Relaxed structures: Fe2SSe

In Fe2SSe, every Fe atom was replaced by Ni or Cu. Each began in the structure of Fe2SSe, and the atoms and the lattice relaxed within its symmetry.

Cu2SSe (P4mm), held on the lattice of Fe2SSe, relaxed in rev-vdW-DF2 (VASP):
{"group": "P4mm", "cell": {"a": 3.614, "c": 5.213}, "sites": [["Cu", "2c", 0, 0.5, 0.0104], ["S", "1b", 0.5, 0.5, 0.2824], ["Se", "1a", 0, 0, 0.6969]]}
